Crystal record: Sc4Pd5Ag (P4/mmm)

The starting structure is a calculated one from the Alexandria database (agm003643523).

Method
Our DFT code relaxed the cell in r2SCAN, with our DFT code's soft PAW datasets, plane waves to 500 eV, Gaussian smearing of 0.1 eV. That geometry also served for the hybrid HSE06 (our DFT code). A copy was also relaxed with PBEsol (our DFT code) and the machine-learned potential PET-OMat-S.

Computing times, on virtual CPUs of a shared AMD EPYC server
Method | k-points | One run
r2SCAN (our DFT code) | 10×10×2 | 55 s on 1 CPU
r2SCAN (VASP) | 10×10×2 | not given
PBEsol (our DFT code) | 10×10×2 | 38 s on 1 CPU
MS0 (VASP) | 10×10×2 | not given
r2SCAN+SOC (our DFT code) | 10×10×2 | 85 s on 2 CPUs
HSE06 (our DFT code) | 10×10×2 | 74 s on 8 CPUs
PET-OMat-S | n/a | under 1 s on 1 CPU
One run is the wall time to compute the 10-atom cell from scratch, at fixed geometry with those k-points, plus any analysis of its bands, orbitals and charges, which differs between methods.

HSE06 tends to make a metal's bands too wide and its moments too large, so a GGA is often nearer to measurement. The density of states is a broadened average over interpolated bands, and can be 20% or more from the value at the Fermi level itself.

Structure
Tetragonal, P4/mmm (No. 123), with a = 3.320 Å, c = 15.818 Å
Sc 2g (0, 0, 0.1027), 2g (0, 0, 0.3105)
Pd 1c (1/2, 1/2, 0), 2h (1/2, 1/2, 0.2054), 2h (1/2, 1/2, 0.4007)
Ag 1b (0, 0, 1/2)

Stability
At 0 K, PBEsol finds no imaginary vibration at the zone centre.

Properties
Property | r2SCAN | HSE06 | PBEsol | PET-OMat-S
Formation energy (eV/atom) | −0.817 | n/a | −0.782 | −0.787
Volume per atom (Å³) | 17.44 | n/a | 16.98 | 17.80
Bulk modulus (GPa) | n/a | n/a | 128 | 111
Density of states at E_F (states/eV per atom) | 0.53 | 0.44 | 0.58 | n/a

It has no band gap in r2SCAN. It has none in HSE06 either.